Relaxed structures: Ir4NiCuGa2

In Ir4NiCuGa2, one Ni atom in 4 was replaced by Fe or Pt. All runs used one cell of 32 atoms, in which the atoms and the lattice relaxed.

Ir4NiCuGa2 (P4/mmm), spin-polarized, relaxed in PBEsol:
{"group": "P4/mmm", "cell": {"a": 4.199, "c": 5.948}, "sites": [["Cu", "1d", 0.5, 0.5, 0.5], ["Ga", "1b", 0, 0, 0.5], ["Ga", "1c", 0.5, 0.5, 0], ["Ir", "4i", 0, 0.5, 0.2466], ["Ni", "1a", 0, 0, 0]]}

Ir4NiCuGa2 (P4/mmm), spin-polarized, relaxed in r2SCAN (doubtful):
{"group": "P4/mmm", "cell": {"a": 4.214, "c": 5.975}, "sites": [["Cu", "1d", 0.5, 0.5, 0.5], ["Ga", "1b", 0, 0, 0.5], ["Ga", "1c", 0.5, 0.5, 0], ["Ir", "4i", 0, 0.5, 0.2472], ["Ni", "1a", 0, 0, 0]]}

Fe substituting for Ni in Ir4NiCuGa2 (P4/mmm), 1 in 4, spin-polarized, relaxed in PBEsol:
{"group": "I4/mmm", "cell": {"a": 8.407, "c": 11.919}, "sites": [["Cu", "8f", 0.25, 0.25, 0.25], ["Fe", "2a", 0, 0, 0], ["Ga", "4d", 0, 0.5, 0.25], ["Ga", "4e", 0, 0, 0.2509], ["Ga", "8h", 0.2492, 0.2492, 0.5], ["Ir", "16n", 0, 0.2502, 0.3766], ["Ir", "16n", 0, 0.2508, 0.1238], ["Ni", "2b", 0, 0, 0.5], ["Ni", "4c", 0, 0.5, 0]]}

Fe substituting for Ni in Ir4NiCuGa2 (P4/mmm), 1 in 4, spin-polarized, relaxed in r2SCAN:
{"group": "I4/mmm", "cell": {"a": 8.441, "c": 11.96}, "sites": [["Cu", "8f", 0.25, 0.25, 0.25], ["Fe", "2a", 0, 0, 0], ["Ga", "4d", 0, 0.5, 0.25], ["Ga", "4e", 0, 0, 0.2507], ["Ga", "8h", 0.2493, 0.2493, 0.5], ["Ir", "16n", 0, 0.2501, 0.3764], ["Ir", "16n", 0, 0.251, 0.1241], ["Ni", "2b", 0, 0, 0.5], ["Ni", "4c", 0, 0.5, 0]]}

Pt substituting for Ni in Ir4NiCuGa2 (P4/mmm), 1 in 4, spin-polarized, relaxed in PBEsol:
{"group": "I4/mmm", "cell": {"a": 8.451, "c": 11.914}, "sites": [["Cu", "8f", 0.25, 0.25, 0.25], ["Ga", "4d", 0, 0.5, 0.25], ["Ga", "4e", 0, 0, 0.2509], ["Ga", "8h", 0.249, 0.249, 0.5], ["Ir", "16n", 0, 0.2501, 0.3766], ["Ir", "16n", 0, 0.255, 0.1254], ["Ni", "2b", 0, 0, 0.5], ["Ni", "4c", 0, 0.5, 0], ["Pt", "2a", 0, 0, 0]]}

Pt substituting for Ni in Ir4NiCuGa2 (P4/mmm), 1 in 4, spin-polarized, relaxed in r2SCAN (doubtful):
{"group": "I4/mmm", "cell": {"a": 8.477, "c": 11.977}, "sites": [["Cu", "8f", 0.25, 0.25, 0.25], ["Ga", "4d", 0, 0.5, 0.25], ["Ga", "4e", 0, 0, 0.2506], ["Ga", "8h", 0.2491, 0.2491, 0.5], ["Ir", "16n", 0, 0.2498, 0.3765], ["Ir", "16n", 0, 0.255, 0.1256], ["Ni", "2b", 0, 0, 0.5], ["Ni", "4c", 0, 0.5, 0], ["Pt", "2a", 0, 0, 0]]}
